Crystal record: MgGa2H8 (P-3m1)

This crystal was derived from MgB2F8 (P-3m1; itself made from MgAl2H8 by substitution) by replacing F by H, then replacing B by Ga.

How was it computed?
VASP relaxed the cell in rev-vdW-DF2, with PBE PAW potentials (H, Mg, Ga_d), a 520 eV cutoff, Gaussian smearing of 0.1 eV. That geometry also served for r2SCAN+rVV10 (VASP). A copy was also relaxed with LDA (GPAW).

Computing times, on virtual CPUs of a shared server
Method | k-points | One run
rev-vdW-DF2 (VASP) | 7×7×5 | not given
LDA (GPAW) | 7×7×5 | 56 s on 2 CPUs
r2SCAN+rVV10 (VASP) | 7×7×5 | not given
One run is the wall time to compute the 11-atom cell from scratch, at fixed geometry with those k-points, plus any analysis of its bands, orbitals and charges, which differs between methods.

A machine-learned potential finds that this structure, once disturbed, distorts and gains at least 8 meV per atom. In rev-vdW-DF2, the conduction edge lies off the points of symmetry and was only roughly located, which at times puts the electron mass 10% or more off. In rev-vdW-DF2, the valence edge lies off the points of symmetry and was only roughly located, which at times puts the hole mass 10% or more off.

Where are the atoms?
The crystal is trigonal, P-3m1 (No. 164), with a = 5.236 Å, c = 5.802 Å. Its sites are Ga 2d (2/3, 1/3, 0.303); H 6i (0.3398, 0.1699, 0.195), 2d (1/3, 2/3, 0.428); Mg 1a (0, 0, 0). Mg has 6 H at 1.91 Å; Ga has 4 H at 1.56 to 1.61 Å.

What is known of its stability?
At 0 K, rev-vdW-DF2 finds it unstable, with imaginary vibration at the zone centre (down to 47i cm⁻¹).

What does the calculation predict?
Band gap (eV): rev-vdW-DF2 gives 3.57, r2SCAN+rVV10 gives 4.10, LDA gives 3.20
Formation energy (eV/atom): rev-vdW-DF2 gives 0.016, LDA gives −0.005
Volume per atom (Å³): rev-vdW-DF2 gives 12.52, LDA gives 11.62
Harmonic-mean electron mass (m_e): rev-vdW-DF2 gives 0.484, r2SCAN+rVV10 gives 0.476, LDA gives 0.468
Harmonic-mean hole mass (m_e): rev-vdW-DF2 gives 1.25, r2SCAN+rVV10 gives 1.25, LDA gives 0.90
Highest TO phonon at Γ (cm⁻¹): rev-vdW-DF2 gives 2020

In rev-vdW-DF2 the gap is indirect; the valence edge is mainly H s and Ga p; the conduction edge is mainly Ga s and Mg s.